Relaxed structures: In3GaAl4As8

In In3GaAl4As8, one As atom in 16 (site 6 of 8) was replaced by Si, S or Ge. All runs used one cell of 32 atoms, in which the atoms and the lattice relaxed.

In3GaAl4As8 (Pm), relaxed in LDA (CP2K):
{"group": "Pm", "cell": {"a": 8.168, "b": 4.089, "c": 12.259, "beta": 109.42}, "sites": [["Al", "1a", 0.1915, 0, 0.3706], ["Al", "1a", 0.6798, 0, 0.3708], ["Al", "1a", 0.9443, 0, 0.8797], ["Al", "1b", 0.3123, 0.5, 0.1249], ["As", "1a", 0.1277, 0, 0.7573], ["As", "1a", 0.3729, 0, 0.2448], ["As", "1a", 0.6334, 0, 0.7678], ["As", "1a", 0.8812, 0, 0.2618], ["As", "1b", 0.0111, 0.5, 0.9968], ["As", "1b", 0.2493, 0.5, 0.4868], ["As", "1b", 0.4868, 0.5, 0.9975], ["As", "1b", 0.7382, 0.5, 0.4871], ["Ga", "1a", 0.4335, 0, 0.8793], ["In", "1b", 0.0604, 0.5, 0.6198], ["In", "1b", 0.5648, 0.5, 0.6301], ["In", "1b", 0.8128, 0.5, 0.1249]]}

Si substituting for As (site 6 of 8) in In3GaAl4As8 (Pm), 1 in 16, relaxed in r2SCAN (our DFT code):
32
Lattice="0 8.2345 0 -8.2564 -4.1173 -0.0075 4.1388 0 11.6981" pbc="T T T"
Al -6.201 -0.032 1.482
In -2.062 -0.002 1.459
Al -6.201 4.15 1.482
In -2.062 4.119 1.459
As -6.185 2.059 2.845
Si -6.18 -2.059 2.858
As -2.075 2.059 3.066
As -2.04 6.176 3.07
Al -4.196 -2.059 4.285
Al -4.187 2.059 4.324
Al 0.077 2.059 4.282
Al 0.07 6.176 4.328
As -4.148 -0.002 5.695
As 0.039 0.005 5.694
As -4.148 4.119 5.695
As 0.039 4.112 5.694
In -2.054 -0.001 7.256
In 2.067 0 7.342
In -2.054 4.118 7.256
In 2.067 4.117 7.342
As -2.061 -2.059 8.88
As -2.055 2.059 8.88
As 2.078 2.059 8.97
As 2.065 6.176 8.971
Al -4.088 -2.059 10.3
Al -4.096 2.059 10.284
Ga -0.023 2.059 10.283
Ga -0.035 6.176 10.295
As -4.015 0.008 11.658
As -0.091 0.007 11.674
As -4.015 4.109 11.658
As -0.091 4.111 11.674

Si substituting for As (site 6 of 8) in In3GaAl4As8 (Pm), 1 in 16, relaxed in PBEsol (our DFT code):
32
Lattice="0 8.2248 0 -8.2411 -4.1124 -0.0083 4.1323 0 11.6565" pbc="T T T"
Al -6.189 -0.034 1.48
In -2.06 -0.002 1.454
Al -6.189 4.146 1.48
In -2.06 4.115 1.454
Si -6.167 -2.056 2.844
As -6.171 2.056 2.829
As -2.07 2.056 3.054
As -2.036 6.169 3.059
Al -4.191 -2.056 4.269
Al -4.182 2.056 4.309
Al 0.082 2.056 4.264
Al 0.075 6.169 4.313
As -4.138 -0.004 5.678
As 0.039 0.007 5.675
As -4.138 4.116 5.678
As 0.039 4.105 5.675
In -2.049 0 7.231
In -2.049 4.113 7.231
In 2.063 0 7.316
In 2.063 4.112 7.316
As -2.054 -2.056 8.846
As -2.048 2.056 8.846
As 2.074 2.056 8.934
As 2.057 6.169 8.934
Al -4.09 2.056 10.243
Ga -0.02 2.056 10.246
Al -4.082 -2.056 10.263
Ga -0.034 6.169 10.26
As -4.007 0.009 11.618
As -0.088 0.007 11.632
As -4.007 4.103 11.618
As -0.088 4.105 11.632

Si substituting for As (site 6 of 8) in In3GaAl4As8 (Pm), 1 in 16, relaxed in HSE06 (our DFT code):
32
Lattice="0 8.2397 0 -8.2324 -4.1198 -0.0117 4.1327 0 11.7527" pbc="T T T"
Al -6.185 -0.038 1.482
In -2.055 -0.002 1.472
In -2.055 4.122 1.472
Al -6.185 4.158 1.482
Si -6.162 -2.06 2.864
As -6.167 2.06 2.85
As -2.057 2.06 3.073
As -2.041 6.18 3.078
Al -4.194 -2.06 4.314
Al -4.172 2.06 4.342
Al 0.086 2.06 4.319
Al 0.068 6.18 4.352
As -4.13 -0.001 5.718
As 0.043 0.004 5.723
As -4.13 4.121 5.718
As 0.043 4.116 5.723
In -2.047 0 7.296
In -2.047 4.12 7.296
In 2.067 -0.002 7.38
In 2.067 4.122 7.38
As -2.052 -2.06 8.914
As -2.045 2.06 8.911
As 2.08 2.06 8.998
As 2.065 6.18 9
Al -4.073 -2.06 10.345
Al -4.079 2.06 10.325
Ga -0.016 2.06 10.328
Ga -0.029 6.18 10.343
As -4.001 0.01 11.702
As -0.081 0.009 11.725
As -4.001 4.109 11.702
As -0.081 4.111 11.725

Si substituting for As (site 6 of 8) in In3GaAl4As8 (Pm), 1 in 16, relaxed in LDA (CP2K):
32
Lattice="0 8.1584 0 -8.1822 -4.0792 -0.0087 4.1034 0 11.5842" pbc="T T T"
In -2.043 -0.002 1.444
In -2.043 4.081 1.444
Al -6.144 -0.036 1.47
Al -6.144 4.115 1.47
Si -6.123 -2.04 2.827
As -6.128 2.04 2.813
As -2.052 2.04 3.04
As -2.024 6.119 3.045
Al -4.164 -2.04 4.241
Al 0.085 2.04 4.238
Al -4.151 2.04 4.282
Al 0.073 6.119 4.286
As -4.109 -0.004 5.638
As 0.039 0.007 5.637
As -4.109 4.083 5.638
As 0.039 4.072 5.637
In -2.035 -0.001 7.184
In -2.035 4.08 7.184
In 2.049 0 7.268
In 2.049 4.079 7.268
As -2.042 -2.04 8.793
As -2.036 2.04 8.793
As 2.061 2.04 8.879
As 2.044 6.119 8.88
Al -4.054 -2.04 10.199
Al -4.062 2.04 10.179
Ga -0.019 2.04 10.18
Ga -0.033 6.119 10.195
As -3.974 0.009 11.544
As -3.974 4.07 11.544
As -0.09 0.008 11.563
As -0.09 4.072 11.563

S substituting for As (site 6 of 8) in In3GaAl4As8 (Pm), 1 in 16, relaxed in r2SCAN (our DFT code):
32
Lattice="0 8.307 0 -8.2179 -4.1535 -0.0006 4.1098 0 11.6127" pbc="T T T"
In -2.053 0 1.438
In -2.053 4.153 1.438
Al -6.166 0.025 1.472
Al -6.166 4.128 1.472
S -6.172 -2.077 2.848
As -6.166 2.077 2.85
As -2.022 2.077 3.018
As -2.073 6.23 3.019
Al -4.161 -2.077 4.301
Al -4.139 2.077 4.293
Al 0.052 2.077 4.316
Al 0.035 6.23 4.31
As -4.181 -0.004 5.619
As 0.074 0.006 5.634
As 0.074 4.148 5.634
As -4.181 4.158 5.619
In -2.057 0.005 7.171
In -2.057 4.149 7.171
In 2.061 0 7.346
In 2.061 4.154 7.346
As -2.053 -2.077 8.761
As -2.066 2.077 8.775
As 2.045 2.077 8.937
As 2.068 6.23 8.94
Al -4.053 -2.077 10.206
Al -4.039 2.077 10.244
Ga -0.077 2.077 10.25
Ga -0.059 6.23 10.218
As -3.987 -0.017 11.586
As -0.116 -0.02 11.599
As -3.987 4.17 11.586
As -0.116 4.173 11.599

S substituting for As (site 6 of 8) in In3GaAl4As8 (Pm), 1 in 16, relaxed in PBEsol (our DFT code):
32
Lattice="0 8.2993 0 -8.2004 -4.1497 0.0006 4.0993 0 11.5668" pbc="T T T"
In -2.049 0 1.433
In -2.049 4.15 1.433
Al -6.151 0.017 1.476
Al -6.151 4.133 1.476
S -6.155 -2.075 2.835
As -6.152 2.075 2.841
As -2.017 2.075 3.003
As -2.072 6.224 3.005
Al -4.161 -2.075 4.285
Al -4.13 2.075 4.281
Al 0.062 2.075 4.296
Al 0.036 6.224 4.293
As -4.177 -0.004 5.604
As 0.08 0.005 5.614
As 0.08 4.144 5.614
As -4.177 4.153 5.604
In -2.051 0.005 7.135
In -2.051 4.144 7.135
In 2.055 0 7.325
In 2.055 4.15 7.325
As -2.049 -2.075 8.716
As -2.065 2.075 8.733
As 2.028 2.075 8.905
As 2.063 6.224 8.906
Al -4.047 -2.075 10.162
Al -4.029 2.075 10.211
Ga -0.088 2.075 10.212
Ga -0.061 6.224 10.171
As -3.982 -0.02 11.543
As -3.982 4.169 11.543
As -0.116 -0.022 11.55
As -0.116 4.171 11.55

S substituting for As (site 6 of 8) in In3GaAl4As8 (Pm), 1 in 16, relaxed in HSE06 (our DFT code):
32
Lattice="0 8.2838 0 -8.24 -4.1419 -0.0043 4.1261 0 11.6422" pbc="T T T"
In -2.056 0 1.443
In -2.056 4.142 1.443
Al -6.182 0.021 1.472
Al -6.182 4.121 1.472
S -6.19 -2.071 2.853
As -6.183 2.071 2.864
As -2.027 2.071 3.024
As -2.074 6.213 3.025
Al -4.17 -2.071 4.299
Al -4.147 2.071 4.298
Al 0.053 2.071 4.322
Al 0.033 6.213 4.319
As -4.189 -0.005 5.635
As -4.189 4.147 5.635
As 0.077 0.005 5.658
As 0.077 4.137 5.658
In -2.063 0.002 7.184
In -2.063 4.139 7.184
In 2.072 0 7.364
In 2.072 4.141 7.364
As -2.055 -2.071 8.78
As -2.069 2.071 8.789
As 2.059 2.071 8.959
As 2.079 6.213 8.96
Al -4.058 -2.071 10.223
Ga -0.055 6.213 10.236
Al -4.044 2.071 10.258
Ga -0.076 2.071 10.264
As -3.994 -0.016 11.616
As -0.107 -0.018 11.634
As -3.994 4.158 11.616
As -0.107 4.16 11.634

S substituting for As (site 6 of 8) in In3GaAl4As8 (Pm), 1 in 16, relaxed in LDA (CP2K):
32
Lattice="0 8.2465 0 -8.1419 -4.1233 -0.0024 4.0743 0 11.4866" pbc="T T T"
In -2.032 0 1.422
In -2.032 4.123 1.422
Al -6.107 0.019 1.464
Al -6.107 4.104 1.464
S -6.112 -2.062 2.81
As -6.108 2.062 2.819
As -2.002 2.062 2.983
As -2.053 6.185 2.985
Al -4.101 2.062 4.249
Al -4.128 -2.062 4.253
Al 0.06 2.062 4.267
Al 0.037 6.185 4.265
As -4.145 -0.004 5.559
As 0.081 0.005 5.573
As -4.145 4.127 5.559
As 0.081 4.118 5.573
In -2.035 0.005 7.086
In -2.035 4.119 7.086
In 2.043 0.001 7.274
In 2.043 4.123 7.274
As -2.032 -2.062 8.655
As -2.048 2.062 8.67
As 2.02 2.062 8.845
As 2.052 6.185 8.844
Al -4.014 -2.062 10.089
Al -3.998 2.062 10.134
Ga -0.085 2.062 10.141
Ga -0.058 6.185 10.102
As -3.944 -0.019 11.456
As -0.112 -0.021 11.471
As -3.944 4.142 11.456
As -0.112 4.145 11.471

Ge substituting for As (site 6 of 8) in In3GaAl4As8 (Pm), 1 in 16, relaxed in r2SCAN (our DFT code):
32
Lattice="0 8.2329 0 -8.2617 -4.1164 -0.0071 4.1409 0 11.713" pbc="T T T"
Al -6.205 -0.022 1.468
In -2.064 -0.002 1.463
Al -6.205 4.138 1.468
In -2.064 4.118 1.463
Ge -6.183 -2.058 2.869
As -6.189 2.058 2.852
As -2.08 2.058 3.069
As -2.038 6.175 3.074
Al -4.183 -2.058 4.302
Al -4.188 2.058 4.331
Al 0.062 2.058 4.299
Al 0.069 6.175 4.335
As -4.15 0 5.707
As 0.037 0.003 5.705
As -4.15 4.116 5.707
As 0.037 4.113 5.705
In -2.056 0 7.269
In 2.068 0.001 7.35
In -2.056 4.117 7.269
In 2.068 4.115 7.35
As -2.063 -2.058 8.894
As -2.056 2.058 8.894
As 2.081 2.058 8.979
As 2.064 6.175 8.979
Al -4.092 -2.058 10.312
Al -4.101 2.058 10.292
Ga -0.021 2.058 10.291
Ga -0.035 6.175 10.306
As -4.022 0.009 11.67
As -0.089 0.008 11.686
As -4.022 4.107 11.67
As -0.089 4.109 11.686

Ge substituting for As (site 6 of 8) in In3GaAl4As8 (Pm), 1 in 16, relaxed in PBEsol (our DFT code):
32
Lattice="0 8.2281 0 -8.2468 -4.1141 -0.0083 4.1351 0 11.6652" pbc="T T T"
Al -6.194 -0.021 1.467
In -2.061 -0.003 1.457
Al -6.194 4.135 1.467
In -2.061 4.117 1.457
Ge -6.17 -2.057 2.849
As -6.176 2.057 2.834
As -2.076 2.057 3.054
As -2.032 6.171 3.061
Al -4.176 -2.057 4.284
Al -4.184 2.057 4.313
Al 0.065 2.057 4.278
Al 0.075 6.171 4.318
As -4.139 -0.001 5.686
As 0.037 0.006 5.683
As -4.139 4.115 5.686
As 0.037 4.109 5.683
In -2.051 0 7.241
In -2.051 4.114 7.241
In 2.065 0.001 7.32
In 2.065 4.113 7.32
As -2.057 -2.057 8.854
As -2.048 2.057 8.856
As 2.077 2.057 8.938
As 2.056 6.171 8.937
Al -4.096 2.057 10.245
Al -4.085 -2.057 10.269
Ga -0.017 2.057 10.25
Ga -0.035 6.171 10.266
As -4.015 0.011 11.623
As -0.085 0.008 11.638
As -4.015 4.103 11.623
As -0.085 4.106 11.638

Ge substituting for As (site 6 of 8) in In3GaAl4As8 (Pm), 1 in 16, relaxed in HSE06 (our DFT code):
32
Lattice="0 8.2333 0 -8.2474 -4.1166 -0.0118 4.1404 0 11.7682" pbc="T T T"
Al -6.197 -0.024 1.457
In -2.059 -0.002 1.477
Al -6.197 4.14 1.457
In -2.059 4.119 1.477
Ge -6.172 -2.058 2.88
As -6.178 2.058 2.86
As -2.067 2.058 3.077
As -2.039 6.175 3.083
Al -4.179 -2.058 4.337
Al -4.177 2.058 4.349
Al 0.064 2.058 4.338
Al 0.066 6.175 4.358
As -4.134 0.003 5.733
As 0.041 0.001 5.737
As -4.134 4.114 5.733
As 0.041 4.116 5.737
In -2.05 0 7.31
In -2.05 4.117 7.31
In 2.071 -0.001 7.386
In 2.071 4.117 7.386
As -2.056 -2.058 8.93
As -2.047 2.058 8.929
As 2.085 2.058 9.008
As 2.067 6.175 9.008
Al -4.091 2.058 10.33
Ga -0.012 2.058 10.335
Al -4.082 -2.058 10.354
Ga -0.028 6.175 10.352
As -4.015 0.012 11.714
As -0.075 0.009 11.737
As -4.015 4.105 11.714
As -0.075 4.107 11.737

Ge substituting for As (site 6 of 8) in In3GaAl4As8 (Pm), 1 in 16, relaxed in LDA (CP2K):
32
Lattice="0 8.1629 0 -8.1865 -4.0815 -0.0086 4.1055 0 11.5898" pbc="T T T"
In -2.044 -0.002 1.446
In -2.044 4.084 1.446
Al -6.148 -0.026 1.46
Al -6.148 4.107 1.46
Ge -6.125 -2.041 2.831
As -6.131 2.041 2.817
As -2.058 2.041 3.039
As -2.02 6.122 3.045
Al 0.071 2.041 4.248
Al -4.152 -2.041 4.252
Al -4.152 2.041 4.284
Al 0.073 6.122 4.29
As -4.109 -0.002 5.644
As 0.037 0.006 5.642
As -4.109 4.083 5.644
As 0.037 4.075 5.642
In -2.036 0 7.192
In -2.036 4.082 7.192
In 2.05 0.001 7.271
In 2.05 4.081 7.271
As -2.044 -2.041 8.799
As -2.036 2.041 8.8
As 2.063 2.041 8.881
As 2.044 6.122 8.881
Al -4.056 -2.041 10.203
Al -4.066 2.041 10.181
Ga -0.016 2.041 10.183
Ga -0.033 6.122 10.199
As -3.979 0.01 11.547
As -3.979 4.071 11.547
As -0.087 0.008 11.566
As -0.087 4.073 11.566
